LaCeCu2Si2 (P-3m1)

LaCeCu2Si2 was modelled from CeCuSi (P63/mmc) by making a 1 + 1 superlattice of Ce and La (0001) planes.

How was it computed?
PBEsol: plane-wave DFT (our DFT code), gave the structure
MACE-MPA-0: machine-learned potential, relaxed for itself
r2SCAN: meta-GGA DFT (GPAW), at the PBEsol geometry

Computing times, on virtual CPUs of a shared AMD EPYC server
Method | k-points | One run
PBEsol (our DFT code) | 10×10×5 | 68 s on 2 CPUs
r2SCAN (GPAW) | 10×10×5 | not given
MACE-MPA-0 | n/a | under 1 s on 1 CPU
One run is the wall time to compute the 6-atom cell from scratch, at fixed geometry with those k-points, plus any analysis of its bands, orbitals and charges, which differs between methods.

The density of states is a broadened average over interpolated bands, and can be 20% or more from the value at the Fermi level itself. Bulk LaCeCu2Si2 (1 + 1 superlattice) was computed with parallel spins. At its relaxed geometry under PBEsol, the lower of two antiparallel starts ends within 15 meV per magnetic atom, so the true order is left open.

What does the calculation predict?
Formation energy (eV/atom): PBEsol gives −0.579, MACE-MPA-0 gives −0.596
Spin moment per atom (μB): PBEsol gives 0.11, r2SCAN gives 0.15
Volume per atom (Å³): PBEsol gives 19.82, MACE-MPA-0 gives 20.75
Bulk modulus (GPa): MACE-MPA-0 gives 69
Density of states within 0.4 eV of E_F (states/eV per atom): PBEsol gives 1.67, r2SCAN gives 1.48

It has no band gap in PBEsol. r2SCAN in our DFT code has no result, as it didn't converge within the allowed steps. The hybrid HSE06 in our DFT code has no result, as its electronic state failed the program's own checks.

What is known of its stability?
At 0 K, MACE-MPA-0 finds no imaginary vibration in a supercell of 24 atoms.

Where are the atoms?
The crystal is trigonal (P-3m1). Its primitive cell in extended XYZ format, in Å:
6
Lattice="4.1357 0 0 -2.0679 3.5816 0 0 0 8.0287" pbc="T T T"
Si 0 2.388 5.899
Si 2.068 1.194 2.129
Cu 0 2.388 2.107
Cu 2.068 1.194 5.922
La 0 0 0
Ce 0 0 4.014